Ti2NbB6 (R-3m)

This crystal was built from TiB2 (P6/mmm) by replacing 33.3% of the Ti by Nb in an ordered pattern.

PBEsol: plane-wave DFT (Quantum ESPRESSO), gave the structure
PET-OMAD-S: machine-learned potential, relaxed for itself

Computing times, on virtual CPUs of a shared server
Method | k-points | One run
PBEsol (Quantum ESPRESSO) | 7×7×7 | 81 s on 1 CPU
r2SCAN (VASP) | 7×7×7 | not given
PET-OMAD-S | n/a | under 1 s on 1 CPU
One run is the wall time to compute the 9-atom cell from scratch, at fixed geometry with those k-points, plus any analysis of its bands, orbitals and charges, which differs between methods.

The thermal expansion is from quasi-harmonic theory to first order, for the perfect crystal. Against 85 measured crystals, PBEsol's mean coefficient was typically 8% off in insulators and 12% in metals, mostly too low, and one time in ten a quarter off or more. The phonons were computed in supercells, with k-meshes of their own and a smearing of 0.3 eV. The learned potential's expansion is only a rough guide: typically 10% off PBEsol's, and at times a third or more. A metal's electrons add a small part, which the learned potential leaves out. The heat capacity is that of harmonic phonons and any free electrons at the static lattice, with the work of expansion. Against 97 measured crystals, PBEsol's heat capacity was typically 1.5% off, and one time in ten 5% or more.

The crystal is trigonal (R-3m). Its primitive cell in extended XYZ format, in Å:
9
Lattice="-1.523 2.6379 3.2221 -1.523 -2.6379 3.2221 3.046 0 3.2221" pbc="T T T"
B -1.515 -0.875 4.833
B 0 1.75 4.833
B 1.515 -0.875 4.833
B 0 -1.75 4.833
B 1.515 0.875 4.833
B -1.515 0.875 4.833
Nb 0 0 0
Ti 0 0 3.216
Ti 0 0 6.45

Formation energy (eV/atom): PBEsol gives −1.032, PET-OMAD-S gives −1.029
Volume per atom (Å³): PBEsol gives 8.63, PET-OMAD-S gives 8.61
Mean linear thermal expansion coefficient at 300 K (10⁻⁶/K): PBEsol gives 4.77, PET-OMAD-S gives 6.60
Heat capacity at constant pressure at 300 K (J/(K·mol of atoms)): PBEsol gives 15.2, PET-OMAD-S gives 15.5

It has no band gap in PBEsol, and the states at the Fermi level are mainly Ti d and Nb d.

At 0 K, PBEsol finds no imaginary vibration at the zone centre. Its PBEsol energy of mixing from TiB2 and NbB2 in the P6/mmm structure is −17 meV/atom.